Al5PAs2Sb2 (Imm2)

This crystal was modelled from Ga5PAs2Sb2 (Imm2; itself made from GaAs by substitution) by replacing Ga by Al.

Method
The geometry is from PBE (VASP, 450 eV cutoff) under symmetry constraints. Single-point runs followed with r2SCAN+D3(BJ) (GPAW) and PBEsol (GPAW). Values from the machine-learned potential SevenNet-l3i5 follow a separate relaxation.

Computing times, on virtual CPUs of a shared server
Method | k-points | One run
PBE (VASP) | 6×6×6 | not given
PBEsol (GPAW) | 6×6×6 | 13 min on 2 CPUs
r2SCAN+D3(BJ) (GPAW) | 6×6×6 | 28 min on 8 CPUs
SevenNet-l3i5 | n/a | under 1 s on 1 CPU
One run is the wall time to compute the 10-atom cell from scratch, at fixed geometry with those k-points, plus any analysis of its bands, orbitals and charges, which differs between methods.

The formation energy's elemental references include orthorhombic P.

Structure
{"space_group": "Imm2 (No. 44)", "abc_angstrom": [4.161, 20.894, 5.848], "angles": [90, 90, 90], "sites": [["P", "2b", 0.5, 0, 0.252], ["Al", "2a", 0, 0, 0.0257], ["Al", "4d", 0, 0.4104, 0.0096], ["Al", "4d", 0, 0.1924, 0.9746], ["As", "4d", 0, 0.0916, 0.7505], ["Sb", "4d", 0, 0.3044, 0.7513]]}

Properties
Band gap (eV): PBE gives 0.64, r2SCAN+D3(BJ) gives 0.92, PBEsol gives 0.55
Formation energy (eV/atom): PBE gives −0.352, SevenNet-l3i5 gives −0.364
Volume per atom (Å³): PBE gives 25.42, SevenNet-l3i5 gives 25.61
Bulk modulus (GPa): SevenNet-l3i5 gives 61
Harmonic-mean electron mass (m_e): PBE gives 0.355, PBEsol gives 0.344
Harmonic-mean hole mass (m_e): PBE gives 0.31, PBEsol gives 0.31

In PBE the gap is direct; the valence edge is mainly Sb p.

Stability
At 0 K, SevenNet-l3i5 finds no imaginary vibration in a supercell of 80 atoms.